Computed properties of Sr2Al2O5 (Ima2)

Sr2Al2O5 was built from Ca2Al2O5 (Ima2) by replacing Ca by Sr.

Method
HSE06: hybrid DFT (VASP), gave the structure
r2SCAN: meta-GGA DFT (VASP), relaxed for itself
SevenNet-0: machine-learned potential, relaxed for itself
r2SCAN+rVV10: meta-GGA DFT (VASP), at the HSE06 geometry

Computing times, on virtual CPUs of a shared AMD EPYC server
Method | k-points | One run
HSE06 (VASP) | 3×3×3 | 15 min on 16 CPUs
r2SCAN (VASP) | 4×4×4 | 5.3 min on 2 CPUs
r2SCAN+rVV10 (VASP) | 4×4×4 | 9.3 min on 1 CPU
TPSSh (VASP) | 2×2×2 | 3.3 min on 8 CPUs
HSE06+BSE (VASP) | 5×5×5 | 36 min on 16 CPUs
SevenNet-0 | n/a | under 1 s on 1 CPU
One run is the wall time to compute the 18-atom cell from scratch, at fixed geometry with those k-points, plus any analysis of its bands, orbitals and charges, which differs between methods. Semilocal runs correct the energies, forces and stresses of HSE06 (VASP) for a coarse k-mesh, and a single run's time leaves them out. The time of a method with +BSE in its name includes its semilocal bands and screening, but not the run whose gap it borrows.

A machine-learned potential finds that this structure, once disturbed, distorts and gains at least 7 meV per atom. The HSE06 k-mesh is coarse, which can put its gap about 0.05 eV off.

Structure
The crystal is orthorhombic, Ima2 (No. 46), with a = 14.903 Å, b = 5.548 Å, c = 5.417 Å. Its sites are O 4b (1/4, 0.170, 0.164), 8c (0.0070, 0.248, 0.251), 8c (0.1419, 0.548, 0.013); Al 4a (0, 0, 0.502), 4b (1/4, 0.074, 0.473); Sr 8c (0.1112, 0.513, 0.499). Sr has 8 O at 2.47 to 2.83 Å.

Properties
Property | Method and value
Band gap (eV) | HSE06 gives 4.66, r2SCAN gives 3.50, r2SCAN+rVV10 gives 3.55
Formation energy (eV/atom) | HSE06 gives −3.066, r2SCAN gives −3.259, SevenNet-0 gives −2.972
Volume per atom (Å³) | HSE06 gives 12.44, r2SCAN gives 12.45, SevenNet-0 gives 12.82
Harmonic-mean electron mass (m_e) | r2SCAN gives 0.490

In HSE06 the gap is direct; the valence edge is mainly O p; the conduction edge is mainly O s and Al s. Excitons were added by the Bethe-Salpeter equation (HSE06+BSE, in VASP), on PBEsol bands moved rigidly to the gap of HSE06. The equation's k-mesh and limited bands can put its refractive index 5% off, or 10% near the absorption edge. HSE06's gap is often 1 to 3 eV too narrow in a wide-gap crystal, and about 1 eV in a thin film, which puts the excitons too low by as much, and an index up to 15% too high. In HSE06+BSE, the mean refractive index at 589 nm is 1.89.